Relaxed structures from a DFT study of Br on Se's site in MoSe2 (P63/mmc)

They can include metastable forms and reference structures, such as a clean host or a free molecule. Learned potentials proposed many of the starting structures, and made any amorphous part.

A periodic cell (BrMo18Se35, charge +1), relaxed in r2SCAN+rVV10:
54
Lattice="9.916 0 0 4.958 8.5875 0 0 0 13.0926" pbc="T T T"
Se 1.657 0.953 1.615
Se 4.961 0.953 1.617
Se 8.265 0.952 1.615
Se 3.309 3.816 1.616
Se 6.613 3.816 1.615
Se 9.919 3.816 1.615
Se 4.961 6.677 1.616
Se 8.267 6.678 1.617
Se 11.572 6.678 1.617
Mo 3.304 1.903 3.272
Mo 6.608 1.903 3.272
Mo 9.914 1.902 3.27
Mo 4.956 4.764 3.273
Mo 8.26 4.764 3.272
Mo 11.567 4.764 3.272
Mo 6.608 7.626 3.272
Mo 9.914 7.627 3.274
Mo 13.219 7.626 3.273
Se 1.657 0.952 4.925
Se 4.962 0.953 4.928
Se 8.266 0.952 4.925
Se 3.309 3.815 4.929
Se 6.614 3.815 4.929
Se 9.919 3.815 4.926
Se 4.962 6.677 4.929
Se 8.266 6.677 4.928
Se 11.573 6.677 4.929
Br 9.915 1.903 8.114
Se 3.316 1.905 8.161
Se 6.596 1.905 8.161
Se 4.957 4.767 8.172
Se 8.255 4.78 8.153
Se 11.574 4.777 8.159
Se 6.617 7.617 8.154
Se 9.915 7.63 8.154
Se 13.213 7.617 8.159
Mo 1.673 0.943 9.812
Mo 8.249 0.942 9.812
Mo 4.961 0.954 9.816
Mo 3.299 3.812 9.827
Mo 6.628 3.812 9.824
Mo 9.918 3.837 9.811
Mo 4.964 6.694 9.824
Mo 8.27 6.68 9.816
Mo 11.571 6.678 9.815
Se 3.299 1.894 11.482
Se 6.614 1.894 11.48
Se 9.914 1.903 11.452
Se 4.96 4.768 11.477
Se 8.275 4.771 11.482
Se 11.556 4.766 11.483
Se 6.62 7.636 11.482
Se 9.916 7.628 11.48
Se 13.213 7.635 11.481

A periodic cell (BrMo18Se35, charge -1, atomic moments summing to 1.8 μB), relaxed in r2SCAN+rVV10:
54
Lattice="9.916 0 0 4.958 8.5875 0 0 0 13.0926" pbc="T T T"
Se 1.656 0.951 1.609
Se 4.961 0.95 1.612
Se 8.266 0.952 1.606
Se 3.304 3.815 1.611
Se 6.614 3.814 1.614
Se 9.919 3.816 1.613
Se 4.96 6.677 1.617
Se 8.264 6.678 1.613
Se 11.572 6.677 1.612
Mo 3.304 1.906 3.269
Mo 6.614 1.901 3.27
Mo 9.913 1.899 3.269
Mo 4.954 4.76 3.272
Mo 8.262 4.768 3.272
Mo 11.57 4.766 3.273
Mo 6.611 7.63 3.272
Mo 9.915 7.626 3.272
Mo 13.22 7.635 3.27
Se 1.659 0.953 4.928
Se 4.96 0.952 4.932
Se 8.265 0.953 4.931
Se 3.304 3.813 4.933
Se 6.615 3.812 4.93
Se 9.919 3.814 4.93
Se 4.959 6.676 4.931
Se 8.265 6.678 4.931
Se 11.573 6.678 4.934
Br 9.92 1.898 8.007
Se 8.24 4.786 8.141
Se 6.613 7.605 8.143
Se 3.313 1.9 8.176
Se 6.611 1.898 8.169
Se 4.963 4.775 8.165
Se 11.569 4.77 8.177
Se 9.911 7.624 8.169
Se 13.213 7.619 8.153
Mo 1.703 0.884 9.834
Mo 8.24 0.911 9.826
Mo 4.966 0.95 9.819
Mo 3.329 3.825 9.819
Mo 6.622 3.825 9.82
Mo 9.877 3.91 9.845
Mo 4.96 6.69 9.821
Mo 8.249 6.67 9.824
Mo 11.576 6.679 9.821
Se 9.928 1.92 11.428
Se 3.311 1.907 11.479
Se 6.619 1.901 11.48
Se 4.963 4.774 11.48
Se 8.242 4.787 11.504
Se 11.578 4.768 11.482
Se 6.616 7.616 11.5
Se 9.914 7.627 11.479
Se 13.216 7.63 11.493

A periodic cell (BrMo18Se35, atomic moments summing to 0.9 μB), relaxed in r2SCAN+rVV10:
54
Lattice="9.916 0 0 4.958 8.5875 0 0 0 13.0926" pbc="T T T"
Se 1.655 0.951 1.612
Se 4.96 0.951 1.614
Se 8.266 0.951 1.612
Se 3.308 3.815 1.613
Se 6.614 3.815 1.613
Se 9.92 3.815 1.614
Se 4.961 6.675 1.615
Se 8.266 6.676 1.615
Se 11.572 6.677 1.612
Mo 3.303 1.903 3.27
Mo 6.611 1.903 3.27
Mo 9.916 1.901 3.269
Mo 4.957 4.762 3.272
Mo 8.261 4.765 3.272
Mo 11.57 4.767 3.271
Mo 6.611 7.627 3.272
Mo 9.916 7.626 3.271
Mo 13.22 7.627 3.27
Se 1.657 0.951 4.926
Se 4.961 0.952 4.928
Se 8.265 0.951 4.926
Se 3.307 3.813 4.93
Se 6.614 3.812 4.929
Se 9.92 3.815 4.926
Se 4.961 6.675 4.93
Se 8.267 6.677 4.929
Se 11.573 6.678 4.929
Br 9.888 1.94 8.037
Se 8.245 4.781 8.146
Se 3.293 1.898 8.188
Se 6.595 1.902 8.164
Se 4.964 4.764 8.166
Se 11.581 4.787 8.162
Se 6.611 7.61 8.151
Se 9.904 7.634 8.165
Se 13.218 7.624 8.164
Mo 8.248 0.95 9.81
Mo 4.959 0.956 9.824
Mo 3.311 3.835 9.823
Mo 6.626 3.81 9.822
Mo 9.907 3.871 9.813
Mo 4.965 6.678 9.822
Mo 8.255 6.669 9.823
Mo 11.568 6.686 9.815
Mo 1.693 0.88 9.862
Se 9.932 1.911 11.438
Se 3.307 1.913 11.488
Se 6.622 1.894 11.482
Se 4.966 4.765 11.482
Se 8.27 4.766 11.487
Se 11.568 4.777 11.477
Se 6.62 7.6 11.508
Se 9.912 7.629 11.48
Se 13.218 7.639 11.473

A periodic cell (BrMo38Se75, charge +1), relaxed in r2SCAN+rVV10:
114
Lattice="-11.5687 -8.5875 0 -13.2214 5.725 0 -6.6107 0 -13.0926" pbc="T T T"
Se -16.526 -7.635 -11.482
Se -24.791 -4.771 -11.482
Se -21.486 -4.771 -11.482
Se -18.18 -4.77 -11.482
Se -14.874 -4.771 -11.482
Se -26.443 -1.909 -11.482
Se -23.138 -1.909 -11.482
Se -19.833 -1.908 -11.482
Se -16.527 -1.909 -11.481
Se -13.222 -1.909 -11.482
Se -9.917 -1.91 -11.482
Se -24.791 0.954 -11.482
Se -21.486 0.953 -11.482
Se -18.181 0.953 -11.481
Se -14.874 0.954 -11.482
Se -11.57 0.954 -11.482
Se -8.265 0.953 -11.482
Se -19.833 3.815 -11.482
Se -16.528 3.815 -11.482
Mo -18.18 -6.679 -9.825
Mo -14.873 -6.678 -9.823
Mo -26.443 -3.816 -9.822
Mo -23.139 -3.816 -9.822
Mo -19.833 -3.816 -9.823
Mo -16.526 -3.816 -9.822
Mo -13.221 -3.816 -9.822
Mo -24.79 -0.954 -9.822
Mo -21.485 -0.954 -9.822
Mo -18.18 -0.954 -9.822
Mo -14.874 -0.954 -9.822
Mo -11.569 -0.954 -9.822
Mo -8.264 -0.955 -9.823
Mo -23.138 1.908 -9.822
Mo -19.833 1.908 -9.822
Mo -16.527 1.908 -9.822
Mo -13.222 1.909 -9.822
Mo -9.917 1.909 -9.823
Mo -18.18 4.77 -9.822
Se -16.526 -7.634 -8.166
Se -21.486 -4.771 -8.164
Se -18.18 -4.77 -8.166
Se -14.874 -4.771 -8.163
Se -11.569 -4.771 -8.163
Se -26.443 -1.909 -8.163
Se -23.138 -1.909 -8.163
Se -19.833 -1.909 -8.163
Se -16.526 -1.908 -8.163
Se -13.221 -1.908 -8.163
Se -9.917 -1.909 -8.163
Se -21.485 0.953 -8.162
Se -18.18 0.953 -8.163
Se -14.874 0.954 -8.163
Se -11.57 0.954 -8.163
Se -8.265 0.953 -8.166
Se -19.833 3.816 -8.163
Se -16.527 3.816 -8.163
Se -13.223 3.817 -8.163
Br -18.181 -6.68 -5.006
Se -14.855 -6.684 -4.937
Se -11.561 -6.684 -4.932
Se -23.13 -3.82 -4.931
Se -19.839 -3.797 -4.938
Se -16.522 -3.798 -4.938
Se -13.23 -3.823 -4.93
Se -9.926 -3.822 -4.932
Se -11.582 -0.962 -4.935
Se -8.28 -0.969 -4.938
Se -4.947 -0.968 -4.937
Se -21.486 -0.944 -4.932
Se -18.181 -0.94 -4.935
Se -14.876 -0.95 -4.933
Se -19.835 1.918 -4.93
Se -16.524 1.907 -4.933
Se -13.226 1.905 -4.934
Se -9.936 1.904 -4.938
Se -14.863 4.764 -4.935
Mo -13.216 -7.639 -3.275
Mo -21.47 -4.78 -3.272
Mo -18.181 -4.751 -3.284
Mo -14.891 -4.781 -3.271
Mo -11.576 -4.777 -3.27
Mo -8.267 -4.764 -3.27
Mo -23.131 -1.911 -3.27
Mo -19.833 -1.901 -3.275
Mo -16.532 -1.903 -3.276
Mo -13.232 -1.914 -3.271
Mo -9.925 -1.912 -3.275
Mo -6.613 -1.891 -3.272
Mo -11.574 0.948 -3.275
Mo -8.283 0.944 -3.283
Mo -4.941 0.945 -3.283
Mo -18.181 0.964 -3.271
Mo -14.876 0.954 -3.27
Mo -16.522 3.816 -3.275
Mo -13.214 3.811 -3.271
Se -14.875 -6.692 -1.613
Se -11.566 -6.685 -1.609
Se -23.127 -3.821 -1.612
Se -19.822 -3.81 -1.613
Se -16.54 -3.812 -1.612
Se -13.232 -3.824 -1.612
Se -9.924 -3.817 -1.61
Se -6.613 -3.805 -1.612
Se -14.88 -0.954 -1.609
Se -11.578 -0.959 -1.611
Se -21.482 -0.948 -1.61
Se -18.181 -0.945 -1.611
Se -8.275 -0.947 -1.613
Se -4.949 -0.946 -1.613
Se -16.526 1.912 -1.609
Se -13.221 1.904 -1.609
Se -9.916 1.896 -1.613
Se -6.612 1.908 -1.645
Se -14.866 4.767 -1.611

A periodic cell (BrMo38Se75, charge -1, atomic moments summing to 1.8 μB), relaxed in r2SCAN+rVV10:
114
Lattice="-11.5687 -8.5875 0 -13.2214 5.725 0 -6.6107 0 -13.0926" pbc="T T T"
Se -16.526 -7.634 -11.483
Se -24.791 -4.772 -11.482
Se -21.486 -4.771 -11.481
Se -18.18 -4.769 -11.483
Se -14.874 -4.77 -11.481
Se -26.442 -1.907 -11.48
Se -23.139 -1.907 -11.481
Se -19.833 -1.907 -11.481
Se -16.527 -1.907 -11.481
Se -13.222 -1.908 -11.48
Se -9.917 -1.908 -11.48
Se -24.791 0.955 -11.479
Se -21.486 0.954 -11.48
Se -18.18 0.954 -11.481
Se -14.873 0.955 -11.482
Se -11.571 0.955 -11.483
Se -8.265 0.953 -11.485
Se -19.832 3.816 -11.481
Se -16.527 3.816 -11.48
Mo -18.181 -6.679 -9.825
Mo -14.874 -6.678 -9.821
Mo -26.443 -3.816 -9.821
Mo -23.14 -3.816 -9.821
Mo -19.833 -3.816 -9.822
Mo -16.527 -3.816 -9.821
Mo -13.222 -3.816 -9.819
Mo -24.79 -0.953 -9.819
Mo -21.486 -0.954 -9.82
Mo -18.181 -0.954 -9.82
Mo -14.875 -0.953 -9.82
Mo -11.57 -0.953 -9.82
Mo -8.263 -0.954 -9.822
Mo -23.138 1.908 -9.819
Mo -19.833 1.908 -9.82
Mo -16.526 1.907 -9.82
Mo -13.222 1.909 -9.82
Mo -9.917 1.907 -9.823
Mo -18.18 4.771 -9.821
Se -16.527 -7.633 -8.164
Se -21.486 -4.772 -8.161
Se -18.18 -4.77 -8.164
Se -14.876 -4.771 -8.159
Se -11.569 -4.77 -8.158
Se -26.444 -1.908 -8.159
Se -23.138 -1.909 -8.159
Se -19.833 -1.908 -8.159
Se -16.527 -1.908 -8.159
Se -13.222 -1.907 -8.159
Se -9.916 -1.907 -8.16
Se -21.485 0.954 -8.159
Se -18.18 0.955 -8.16
Se -14.874 0.954 -8.159
Se -11.569 0.955 -8.159
Se -8.265 0.954 -8.164
Se -19.832 3.817 -8.16
Se -16.527 3.817 -8.16
Se -13.222 3.817 -8.159
Br -18.177 -6.684 -5.102
Se -14.865 -6.686 -4.925
Se -11.571 -6.68 -4.93
Se -23.144 -3.817 -4.927
Se -19.852 -3.796 -4.945
Se -16.526 -3.803 -4.926
Se -13.219 -3.815 -4.932
Se -9.92 -3.82 -4.93
Se -21.492 -0.951 -4.929
Se -18.182 -0.954 -4.929
Se -14.873 -0.954 -4.927
Se -11.571 -0.954 -4.929
Se -8.271 -0.972 -4.941
Se -4.953 -0.982 -4.947
Se -19.835 1.906 -4.926
Se -16.527 1.899 -4.927
Se -13.225 1.907 -4.929
Se -9.926 1.905 -4.927
Se -14.876 4.766 -4.929
Mo -13.22 -7.637 -3.27
Mo -21.482 -4.762 -3.273
Mo -14.869 -4.767 -3.274
Mo -11.572 -4.77 -3.269
Mo -8.267 -4.771 -3.268
Mo -18.208 -4.689 -3.255
Mo -23.144 -1.908 -3.268
Mo -19.841 -1.908 -3.271
Mo -16.527 -1.905 -3.268
Mo -13.219 -1.91 -3.268
Mo -9.914 -1.911 -3.272
Mo -6.611 -1.905 -3.272
Mo -18.183 0.949 -3.268
Mo -8.297 0.914 -3.268
Mo -4.917 0.893 -3.264
Mo -14.873 0.952 -3.267
Mo -11.572 0.955 -3.27
Mo -16.534 3.81 -3.271
Mo -13.227 3.814 -3.268
Se -6.605 1.918 -1.665
Se -14.875 -6.681 -1.611
Se -11.573 -6.68 -1.607
Se -23.142 -3.818 -1.612
Se -19.849 -3.799 -1.592
Se -16.522 -3.811 -1.604
Se -13.222 -3.817 -1.609
Se -9.92 -3.817 -1.609
Se -6.614 -3.816 -1.612
Se -21.491 -0.952 -1.609
Se -18.183 -0.956 -1.607
Se -14.873 -0.956 -1.608
Se -11.567 -0.954 -1.61
Se -8.268 -0.958 -1.602
Se -4.954 -0.969 -1.595
Se -16.528 1.904 -1.609
Se -13.221 1.907 -1.607
Se -9.913 1.906 -1.612
Se -14.879 4.768 -1.609

A periodic cell (BrMo38Se75, atomic moments summing to 0.9 μB), relaxed in r2SCAN+rVV10:
114
Lattice="-11.5687 -8.5875 0 -13.2214 5.725 0 -6.6107 0 -13.0926" pbc="T T T"
Se -16.526 -7.635 -11.483
Se -24.79 -4.772 -11.481
Se -21.487 -4.771 -11.482
Se -18.18 -4.77 -11.484
Se -14.873 -4.772 -11.482
Se -26.443 -1.909 -11.481
Se -23.138 -1.908 -11.481
Se -19.833 -1.908 -11.482
Se -16.526 -1.908 -11.482
Se -13.222 -1.909 -11.481
Se -9.917 -1.91 -11.482
Se -24.791 0.953 -11.48
Se -21.485 0.953 -11.481
Se -18.179 0.953 -11.481
Se -14.873 0.954 -11.482
Se -11.57 0.954 -11.483
Se -8.265 0.953 -11.484
Se -19.832 3.815 -11.482
Se -16.527 3.816 -11.481
Mo -18.18 -6.679 -9.826
Mo -14.874 -6.68 -9.822
Mo -26.443 -3.817 -9.82
Mo -23.138 -3.816 -9.82
Mo -19.833 -3.816 -9.823
Mo -16.526 -3.816 -9.824
Mo -13.221 -3.817 -9.82
Mo -24.791 -0.954 -9.82
Mo -21.485 -0.955 -9.82
Mo -18.179 -0.954 -9.822
Mo -14.873 -0.953 -9.821
Mo -11.569 -0.953 -9.822
Mo -8.263 -0.955 -9.824
Mo -23.138 1.908 -9.82
Mo -19.832 1.908 -9.821
Mo -16.526 1.909 -9.821
Mo -13.221 1.908 -9.82
Mo -9.917 1.909 -9.823
Mo -18.179 4.769 -9.822
Se -16.526 -7.635 -8.165
Se -21.486 -4.772 -8.162
Se -18.179 -4.77 -8.167
Se -14.875 -4.772 -8.161
Se -11.569 -4.772 -8.159
Se -26.444 -1.909 -8.159
Se -23.138 -1.909 -8.16
Se -19.833 -1.909 -8.161
Se -16.527 -1.909 -8.161
Se -13.221 -1.908 -8.161
Se -9.916 -1.909 -8.161
Se -21.485 0.953 -8.16
Se -18.179 0.953 -8.161
Se -14.875 0.954 -8.16
Se -11.569 0.954 -8.161
Se -8.265 0.953 -8.166
Se -19.833 3.816 -8.161
Se -16.528 3.816 -8.16
Se -13.222 3.816 -8.16
Br -18.219 -6.651 -5.071
Se -14.878 -6.693 -4.906
Se -11.572 -6.682 -4.926
Se -23.14 -3.818 -4.926
Se -19.852 -3.796 -4.945
Se -16.522 -3.793 -4.933
Se -13.223 -3.818 -4.931
Se -9.923 -3.821 -4.929
Se -21.493 -0.95 -4.931
Se -14.874 -0.95 -4.931
Se -11.577 -0.955 -4.934
Se -8.274 -0.97 -4.933
Se -4.955 -0.978 -4.94
Se -18.186 -0.946 -4.934
Se -19.838 1.908 -4.927
Se -16.528 1.903 -4.928
Se -13.229 1.909 -4.931
Se -9.937 1.909 -4.938
Se -14.876 4.769 -4.922
Mo -13.217 -7.635 -3.26
Mo -21.477 -4.775 -3.272
Mo -14.882 -4.755 -3.271
Mo -11.574 -4.772 -3.266
Mo -8.269 -4.771 -3.267
Mo -18.199 -4.723 -3.283
Mo -23.138 -1.908 -3.266
Mo -19.841 -1.906 -3.273
Mo -16.533 -1.9 -3.273
Mo -13.223 -1.912 -3.27
Mo -9.924 -1.909 -3.274
Mo -6.614 -1.906 -3.27
Mo -14.874 0.95 -3.267
Mo -8.288 0.947 -3.289
Mo -18.185 0.955 -3.268
Mo -11.573 0.955 -3.273
Mo -16.533 3.806 -3.266
Mo -13.222 3.81 -3.266
Mo -4.927 0.883 -3.232
Se -6.6 1.913 -1.654
Se -14.872 -6.674 -1.602
Se -11.568 -6.679 -1.602
Se -23.135 -3.82 -1.61
Se -19.829 -3.81 -1.605
Se -16.537 -3.807 -1.615
Se -13.226 -3.816 -1.607
Se -9.921 -3.813 -1.607
Se -6.617 -3.816 -1.609
Se -21.488 -0.952 -1.605
Se -18.186 -0.952 -1.608
Se -14.877 -0.957 -1.608
Se -11.573 -0.953 -1.61
Se -4.951 -0.984 -1.582
Se -8.271 -0.945 -1.617
Se -16.527 1.9 -1.606
Se -13.222 1.905 -1.605
Se -9.909 1.9 -1.613
Se -14.876 4.767 -1.604

A periodic cell (BrMo18Se35, charge +1), relaxed in HSE06:
54
Lattice="9.916 0 0 4.958 8.5875 0 0 0 13.0926" pbc="T T T"
Se 1.655 0.952 1.637
Se 4.96 0.952 1.638
Se 8.264 0.951 1.637
Se 3.308 3.815 1.637
Se 6.612 3.815 1.637
Se 9.918 3.815 1.637
Se 4.96 6.676 1.637
Se 8.266 6.677 1.638
Se 11.57 6.677 1.638
Mo 3.304 1.903 3.272
Mo 6.608 1.903 3.272
Mo 9.914 1.902 3.27
Mo 4.956 4.764 3.273
Mo 8.261 4.764 3.272
Mo 11.567 4.764 3.272
Mo 6.608 7.626 3.272
Mo 9.914 7.627 3.274
Mo 13.219 7.626 3.273
Se 1.655 0.951 4.904
Se 4.96 0.952 4.907
Se 8.265 0.951 4.904
Se 3.308 3.814 4.907
Se 6.613 3.814 4.907
Se 9.918 3.814 4.904
Se 4.961 6.676 4.907
Se 8.264 6.676 4.907
Se 11.571 6.676 4.907
Br 9.916 1.904 8.135
Se 3.318 1.906 8.182
Se 6.598 1.906 8.182
Se 4.959 4.768 8.194
Se 8.256 4.781 8.175
Se 11.575 4.778 8.18
Se 6.618 7.618 8.175
Se 9.916 7.631 8.176
Se 13.215 7.618 8.181
Mo 1.673 0.943 9.812
Mo 8.249 0.942 9.812
Mo 4.961 0.954 9.816
Mo 3.299 3.812 9.827
Mo 6.628 3.812 9.824
Mo 9.918 3.837 9.811
Mo 4.964 6.693 9.824
Mo 8.269 6.68 9.816
Mo 11.571 6.678 9.815
Se 9.915 1.904 11.431
Se 3.3 1.895 11.461
Se 6.615 1.895 11.459
Se 4.961 4.769 11.456
Se 8.276 4.772 11.461
Se 11.557 4.768 11.461
Se 6.621 7.637 11.46
Se 9.917 7.63 11.458
Se 13.214 7.636 11.459

A periodic cell (BrMo18Se35, charge -1, net moment 2 μB), relaxed in HSE06:
54
Lattice="9.916 0 0 4.958 8.5875 0 0 0 13.0926" pbc="T T T"
Se 1.655 0.951 1.631
Se 4.96 0.95 1.633
Se 8.265 0.951 1.63
Se 3.306 3.815 1.633
Se 6.612 3.814 1.634
Se 9.918 3.815 1.633
Se 4.959 6.677 1.635
Se 8.266 6.677 1.634
Se 11.57 6.676 1.633
Mo 3.303 1.903 3.269
Mo 6.611 1.901 3.269
Mo 9.913 1.9 3.268
Mo 4.954 4.762 3.272
Mo 8.26 4.766 3.271
Mo 11.568 4.765 3.271
Mo 6.61 7.627 3.27
Mo 9.914 7.626 3.271
Mo 13.218 7.629 3.27
Se 1.657 0.951 4.903
Se 4.96 0.952 4.907
Se 8.264 0.952 4.904
Se 3.306 3.813 4.909
Se 6.613 3.812 4.907
Se 9.918 3.814 4.904
Se 4.959 6.676 4.908
Se 8.265 6.677 4.908
Se 11.572 6.677 4.909
Br 9.918 1.905 8.034
Se 3.313 1.9 8.204
Se 6.612 1.901 8.201
Se 4.961 4.771 8.178
Se 8.238 4.79 8.17
Se 11.576 4.777 8.196
Se 6.611 7.6 8.17
Se 9.913 7.626 8.199
Se 13.218 7.614 8.178
Mo 1.707 0.876 9.838
Mo 8.235 0.898 9.834
Mo 4.967 0.953 9.823
Mo 3.334 3.833 9.818
Mo 6.609 3.838 9.819
Mo 9.888 3.93 9.845
Mo 4.963 6.67 9.819
Mo 8.25 6.673 9.826
Mo 11.582 6.681 9.822
Se 9.927 1.925 11.405
Se 3.311 1.911 11.454
Se 6.619 1.909 11.455
Se 4.961 4.77 11.464
Se 8.235 4.788 11.48
Se 11.587 4.773 11.463
Se 6.61 7.608 11.477
Se 9.916 7.628 11.453
Se 13.222 7.62 11.473

A periodic cell (BrMo18Se35, net moment 1 μB), relaxed in HSE06:
54
Lattice="9.916 0 0 4.958 8.5875 0 0 0 13.0926" pbc="T T T"
Se 1.656 0.951 1.632
Se 4.961 0.951 1.633
Se 8.267 0.951 1.632
Se 3.309 3.815 1.633
Se 6.613 3.814 1.633
Se 9.92 3.815 1.633
Se 4.961 6.675 1.634
Se 8.268 6.676 1.634
Se 11.572 6.677 1.633
Mo 3.304 1.901 3.268
Mo 6.61 1.902 3.268
Mo 9.916 1.901 3.267
Mo 4.957 4.763 3.27
Mo 8.262 4.764 3.269
Mo 11.569 4.765 3.269
Mo 6.61 7.626 3.269
Mo 9.916 7.626 3.269
Mo 13.221 7.625 3.269
Se 1.658 0.951 4.901
Se 4.962 0.952 4.904
Se 8.266 0.95 4.901
Se 3.308 3.813 4.905
Se 6.614 3.812 4.905
Se 9.921 3.815 4.901
Se 4.961 6.676 4.905
Se 8.267 6.676 4.905
Se 11.573 6.677 4.905
Br 9.892 1.938 8.073
Se 3.298 1.896 8.215
Se 6.595 1.902 8.19
Se 4.962 4.761 8.183
Se 8.24 4.782 8.17
Se 11.576 4.788 8.187
Se 6.604 7.598 8.169
Se 9.9 7.633 8.189
Se 13.215 7.62 8.187
Mo 8.257 0.947 9.806
Mo 4.964 0.954 9.826
Mo 3.313 3.843 9.823
Mo 6.62 3.812 9.823
Mo 9.896 3.883 9.819
Mo 4.958 6.67 9.821
Mo 8.25 6.67 9.823
Mo 11.563 6.687 9.817
Mo 1.695 0.862 9.858
Se 9.939 1.914 11.416
Se 13.215 7.641 11.449
Se 3.308 1.916 11.462
Se 6.626 1.892 11.457
Se 4.963 4.763 11.465
Se 8.264 4.77 11.47
Se 11.568 4.779 11.456
Se 6.613 7.592 11.49
Se 9.907 7.628 11.458

A periodic cell (BrMo18Se35, charge +1), relaxed in DD-RSH-CAM:
54
Lattice="9.916 0 0 4.958 8.5875 0 0 0 13.0926" pbc="T T T"
Se 1.656 0.952 1.636
Se 4.96 0.952 1.637
Se 8.264 0.952 1.636
Se 3.308 3.815 1.637
Se 6.612 3.815 1.636
Se 9.918 3.815 1.636
Se 4.96 6.676 1.636
Se 8.266 6.677 1.637
Se 11.57 6.677 1.637
Mo 3.304 1.903 3.272
Mo 6.608 1.903 3.272
Mo 9.914 1.902 3.27
Mo 4.956 4.764 3.273
Mo 8.26 4.764 3.272
Mo 11.567 4.764 3.272
Mo 6.608 7.626 3.272
Mo 9.914 7.627 3.274
Mo 13.219 7.626 3.273
Se 1.655 0.951 4.904
Se 4.96 0.952 4.907
Se 8.265 0.951 4.904
Se 3.308 3.814 4.908
Se 6.613 3.814 4.908
Se 9.918 3.814 4.905
Se 4.961 6.677 4.908
Se 8.265 6.676 4.908
Se 11.572 6.676 4.908
Br 9.916 1.904 8.135
Se 3.317 1.906 8.181
Se 6.598 1.906 8.182
Se 4.959 4.768 8.193
Se 8.256 4.781 8.174
Se 11.575 4.778 8.179
Se 6.618 7.618 8.174
Se 9.916 7.631 8.175
Se 13.215 7.617 8.18
Mo 1.673 0.943 9.812
Mo 8.249 0.943 9.812
Mo 4.961 0.954 9.816
Mo 3.299 3.812 9.827
Mo 6.628 3.812 9.824
Mo 9.918 3.837 9.811
Mo 4.964 6.693 9.824
Mo 8.27 6.68 9.816
Mo 11.571 6.678 9.815
Se 9.915 1.903 11.431
Se 3.3 1.895 11.462
Se 6.614 1.895 11.46
Se 4.961 4.769 11.456
Se 8.276 4.771 11.462
Se 11.557 4.767 11.462
Se 6.621 7.637 11.461
Se 9.917 7.63 11.459
Se 13.214 7.636 11.46

A periodic cell (BrMo18Se35, charge -1, net moment 2 μB), relaxed in DD-RSH-CAM:
54
Lattice="9.916 0 0 4.958 8.5875 0 0 0 13.0926" pbc="T T T"
Se 1.655 0.951 1.63
Se 4.96 0.95 1.632
Se 8.266 0.952 1.629
Se 3.306 3.815 1.632
Se 6.613 3.814 1.633
Se 9.918 3.815 1.633
Se 4.96 6.677 1.635
Se 8.266 6.677 1.633
Se 11.571 6.676 1.632
Mo 3.303 1.903 3.268
Mo 6.611 1.901 3.269
Mo 9.913 1.9 3.268
Mo 4.954 4.762 3.272
Mo 8.26 4.766 3.271
Mo 11.568 4.765 3.271
Mo 6.61 7.627 3.27
Mo 9.914 7.626 3.272
Mo 13.218 7.629 3.27
Se 1.657 0.952 4.904
Se 4.96 0.952 4.908
Se 8.264 0.952 4.905
Se 3.306 3.813 4.909
Se 6.614 3.812 4.908
Se 9.918 3.814 4.906
Se 4.959 6.676 4.909
Se 8.265 6.678 4.909
Se 11.572 6.677 4.91
Br 9.918 1.906 8.037
Se 3.313 1.9 8.202
Se 6.612 1.901 8.2
Se 4.96 4.771 8.176
Se 8.237 4.79 8.169
Se 11.577 4.777 8.193
Se 6.611 7.6 8.169
Se 9.913 7.625 8.198
Se 13.218 7.613 8.177
Mo 1.707 0.877 9.837
Mo 8.235 0.898 9.834
Mo 4.966 0.953 9.822
Mo 3.335 3.833 9.818
Mo 6.607 3.838 9.819
Mo 9.89 3.93 9.844
Mo 4.962 6.67 9.819
Mo 8.25 6.673 9.825
Mo 11.582 6.68 9.822
Se 9.926 1.925 11.406
Se 3.311 1.911 11.456
Se 6.618 1.908 11.456
Se 4.961 4.77 11.466
Se 8.234 4.788 11.481
Se 11.588 4.773 11.465
Se 6.61 7.608 11.477
Se 9.915 7.628 11.454
Se 13.222 7.62 11.474

A periodic cell (BrMo18Se35, net moment 1 μB), relaxed in DD-RSH-CAM:
54
Lattice="9.916 0 0 4.958 8.5875 0 0 0 13.0926" pbc="T T T"
Se 1.656 0.951 1.631
Se 4.961 0.951 1.632
Se 8.267 0.951 1.631
Se 3.309 3.815 1.633
Se 6.614 3.815 1.633
Se 9.92 3.815 1.632
Se 4.962 6.675 1.633
Se 8.268 6.676 1.633
Se 11.572 6.677 1.632
Mo 3.304 1.901 3.268
Mo 6.609 1.902 3.268
Mo 9.916 1.901 3.267
Mo 4.957 4.763 3.27
Mo 8.262 4.764 3.269
Mo 11.569 4.765 3.269
Mo 6.61 7.625 3.269
Mo 9.916 7.626 3.269
Mo 13.221 7.625 3.269
Se 1.658 0.951 4.902
Se 4.962 0.952 4.905
Se 8.266 0.951 4.902
Se 3.309 3.813 4.906
Se 6.614 3.812 4.906
Se 9.921 3.815 4.902
Se 4.962 6.676 4.906
Se 8.268 6.676 4.906
Se 11.573 6.677 4.906
Br 9.895 1.937 8.077
Se 3.3 1.895 8.214
Se 6.596 1.902 8.19
Se 4.961 4.761 8.182
Se 8.238 4.783 8.168
Se 11.576 4.787 8.188
Se 6.604 7.596 8.167
Se 9.9 7.632 8.187
Se 13.215 7.62 8.187
Mo 8.258 0.947 9.806
Mo 4.965 0.953 9.825
Mo 3.315 3.841 9.823
Mo 6.619 3.812 9.823
Mo 9.892 3.885 9.82
Mo 4.958 6.671 9.82
Mo 8.249 6.671 9.822
Mo 11.563 6.687 9.816
Mo 1.695 0.862 9.855
Se 9.94 1.914 11.417
Se 13.215 7.641 11.45
Se 3.31 1.915 11.463
Se 6.626 1.892 11.457
Se 4.963 4.763 11.466
Se 8.261 4.771 11.472
Se 11.568 4.778 11.457
Se 6.613 7.593 11.49
Se 9.907 7.628 11.459
